RbK2Cr8O17 (Cm)

The starting structure is that of K3Ti8O17 (Cm), with Ti replaced by Cr, and the K on one of its sites replaced by Rb.

VASP relaxed the atoms and the lattice in PBE+U, with PBE PAW potentials (O, K_sv, Cr_pv, Rb_sv), a 520 eV cutoff, Gaussian smearing of 0.05 eV, U = 3.7 eV on Cr d and 6×6×2 k-points along the computed cell's own vectors. r2SCAN was run once at that geometry, with no U, from the same starting spins. Its potential for Cr has the 3p shell in the core. The spins are collinear and spin–orbit coupling is left out, so no moment has an orbital part. An atom's moment is the part within a sphere round it, so the atoms' moments needn't add up to the cell's. In a test, such moments on V to Ni lay typically 0.2 to 0.4 μB from measured ordered moments. In a test, a search of spin orders like the one below ended with antiparallel spins for three in four known antiferromagnets, and with parallel ones for seven in eight ferromagnets.

Computing times, on virtual CPUs of a shared Intel Xeon server
Method | k-points | Work | Runs | Total CPU time
PBE+U (VASP) | 6×6×2 | 1 cell of 28 atoms, relaxed | 10 | 20 h
r2SCAN (VASP) | 6×6×2 | 1 cell of 28 atoms, fixed geometry | 1 | 3.6 h
A total includes any relaxation, mostly from another method's geometry, and further runs for band edges, spin states, other properties or references, whose cells and meshes can differ.

In a metal, r2SCAN tends to overstate moments. The PBE+U formation energy is against the pure elements, each relaxed by the same method but with no U on Cr. It includes the fitted corrections of Wang et al. (2021) that the Materials Project uses: −0.687 eV for each O and −1.999 eV for each Cr. In a test on known compounds, such values lay typically 0.05 eV per atom from measured enthalpies, and over 0.18 in one case of ten. It doesn't show whether the crystal is stable against other compounds.

The crystal is monoclinic (Cm). Its 28-atom cell in JSON:
{"lattice_angstrom": [[0.0, -3.9289, 0.0], [-7.7699, 1.9644, -0.0507], [1.0202, 0.0, -11.7247]], "species": ["O", "O", "O", "O", "O", "O", "O", "O", "O", "O", "O", "O", "O", "O", "O", "O", "O", "K", "K", "Cr", "Cr", "Cr", "Cr", "Cr", "Cr", "Cr", "Cr", "Rb"], "fractional": [[0.8263, 0.6525, 0.0627], [0.1758, 0.3516, 0.946], [0.7272, 0.4545, 0.5693], [0.275, 0.5501, 0.4336], [0.638, 0.276, 0.0906], [0.3613, 0.7225, 0.915], [0.6896, 0.3792, 0.3202], [0.3126, 0.6253, 0.6838], [0.8915, 0.783, 0.5346], [0.111, 0.222, 0.4694], [0.0031, 0.0063, 0.0048], [0.8468, 0.6935, 0.289], [0.1566, 0.3132, 0.7148], [0.773, 0.5461, 0.8254], [0.2262, 0.4524, 0.1774], [0.9335, 0.8669, 0.7863], [0.0669, 0.1337, 0.2208], [0.4402, 0.8804, 0.1706], [0.4985, 0.9969, 0.4896], [0.838, 0.676, 0.6775], [0.1636, 0.3273, 0.3256], [0.7507, 0.5014, 0.1679], [0.2492, 0.4984, 0.8354], [0.8854, 0.7707, 0.9251], [0.1107, 0.2214, 0.0764], [0.7991, 0.5982, 0.4258], [0.2034, 0.4068, 0.5769], [0.5596, 0.1192, 0.8245]]}

Spin moments in μB, in the same order of atoms:
PBE+U: −0.25 −0.23 −0.08 −0.08 −0.16 −0.18 −0.08 −0.08 −0.17 −0.17 −0.15 −0.19 −0.19 −0.07 −0.08 −0.27 −0.25 0.00 0.00 2.81 2.77 2.30 2.34 2.51 2.21 2.37 2.37 −0.01
r2SCAN: −0.21 −0.24 −0.04 −0.05 −0.10 −0.10 −0.04 −0.05 −0.15 −0.14 −0.03 −0.16 −0.16 −0.03 −0.03 −0.18 −0.19 0.00 0.00 2.62 2.59 2.18 2.25 2.35 2.09 2.33 2.32 0.00

Property | Method and value
Net spin moment of the 28-atom cell | PBE+U gives 17.00 μB, r2SCAN gives 17.00 μB
Formation energy | PBE+U gives −2.033 eV/atom
Volume | PBE+U gives 12.79 Å³ per atom

In PBE+U the state given has parallel spins, and no gap or one of under 0.1 eV. Its spins started with sizes of 4 μB on Cr. The crystal was first relaxed from a start with parallel spins, and two other patterns of signs were then tried at that geometry. The first state is the one given. The nearest other had antiparallel spins that don't cancel, with a net moment of 0.50 μB for this cell, and lay 117 meV per atom of Cr above it. An order that wasn't tried may lie lower. The relaxation kept the symmetry of the atoms and their starting spins. Any distortions of under 0.02 Å were then averaged out.